Relaxed structures: GeO2

Films of GeO2 with (0001) faces were cut to different thicknesses. Each has the bulk's composition, and bare surfaces. The in-plane lattice was held at the bulk's, and all atoms relaxed.

The (0001) surface of GeO2 (P3221), 7.6 Å film, relaxed in PBEsol (Quantum ESPRESSO):
12
Lattice="4.9765 0 0 -2.4883 4.3098 0 0 0 19.6922" pbc="T T F"
O 3.124 2.266 7.076
O 1.12 0.641 7.782
Ge -0.788 3.322 7.946
O 0.924 3.458 8.124
Ge 1.931 2.037 8.476
O 3.48 2.591 9.5
O 0.992 1.719 10.193
Ge -0.557 2.273 11.216
O 3.413 0.852 11.568
Ge 1.7 0.988 11.746
O -1.368 3.669 11.91
O 0.636 2.044 12.616

The (0001) surface of GeO2 (P3221), 9.5 Å film, relaxed in PBEsol (Quantum ESPRESSO):
15
Lattice="4.9765 0 0 -2.4883 4.3098 0 0 0 21.5893" pbc="T T F"
O 1.431 1.419 7.32
O -1.089 2.709 7.251
O 1.484 4.221 7.585
Ge -0.179 1.398 7.962
Ge 2.32 2.755 8.013
O 0.01 1.632 9.698
O 2.409 2.666 9.767
Ge -1.247 2.16 10.795
O -1.025 3.556 11.822
O 3.558 0.808 11.891
Ge 3.855 0.854 13.627
Ge -1.058 3.678 13.576
O 0.579 0.825 14.004
O 3.175 2.298 14.338
O 0.544 3.78 14.27
